Orthorhombic Eu2In2O5 from first principles

The starting structure is that of Ba2Sc2O5 (Pbam), with Ba replaced by Eu, and Sc replaced by In.

VASP relaxed the atoms and the lattice in PBE+U, with PBE PAW potentials (O, In_d, Eu), a 520 eV cutoff, Gaussian smearing of 0.05 eV, U = 6 eV on Eu f and 4×2×6 k-points along the computed cell's own vectors. The spins are collinear and spin–orbit coupling is left out, so no moment has an orbital part. An atom's moment is the part within a sphere round it, so the atoms' moments needn't add up to the cell's. In a test, a search of spin orders like the one below ended with antiparallel spins for three in four known antiferromagnets, and with parallel ones for seven in eight ferromagnets.

Computing times, on virtual CPUs of a shared server
Method | k-points | Work | Runs | Total CPU time
PBE+U (VASP) | 4×2×6 | 1 cell of 18 atoms, relaxed | 7 | 17 h
A total includes any relaxation, mostly from another method's geometry, and further runs for band edges, spin states, other properties or references, whose cells and meshes can differ.

The PBE+U formation energy is against the pure elements, each relaxed by the same method. It includes the fitted corrections of Wang et al. (2021) that the Materials Project uses: −0.687 eV for each O. In a test on known compounds, such values lay typically 0.05 eV per atom from measured enthalpies, and over 0.18 in one case of ten. It doesn't show whether the crystal is stable against other compounds.

The crystal is orthorhombic, Pbam (No. 55), with a = 5.855 Å, b = 11.837 Å, c = 4.134 Å. These and the sites are of the conventional cell, and the computed one has 18 atoms.

Element | Site | Position | Spin moment in PBE+U (μB)
O | 2a | 0, 0, 0 | −0.03
O | 4g | 0.1103, 0.3006, 0 | −0.02
O | 4h | 0.3175, 0.0965, 1/2 | −0.02
In | 4g | 0.2575, 0.1389, 0 | 0.01
Eu | 4h | 0.2588, 0.3947, 1/2 | 6.67

Net spin moment of the 18-atom cell: PBE+U gives 27.71 μB
Formation energy: PBE+U gives −2.432 eV/atom
Volume: PBE+U gives 15.92 Å³ per atom

In PBE+U the state given has parallel spins, and no gap or one of under 0.1 eV. Its spins started with sizes of 7 μB on Eu. The crystal was first relaxed from a start with parallel spins, and two other patterns of signs were then tried at that geometry. The first state is the one given. The nearest other had antiparallel spins that cancel, and lay within 1 meV per atom of Eu of it, above or below. So small a difference leaves the true order open. The relaxation kept the symmetry of the atoms and their starting spins. Any distortions of under 0.02 Å were then averaged out.